Relaxed structures: YPO4

In YPO4, a fraction x of the P atoms was replaced by V. Every composition used one cell of 12 atoms with 2 of these sites, and the atoms and the lattice relaxed.

Y2VPO8 (I-4m2), relaxed in LDA (GPAW):
{"group": "I-4m2", "cell": {"a": 6.917, "c": 6.065}, "sites": [["O", "8i", 0, 0.1853, 0.3211], ["O", "8i", 0, 0.3248, 0.9097], ["P", "2d", 0, 0.5, 0.75], ["V", "2b", 0, 0, 0.5], ["Y", "2a", 0, 0, 0], ["Y", "2c", 0, 0.5, 0.25]]}
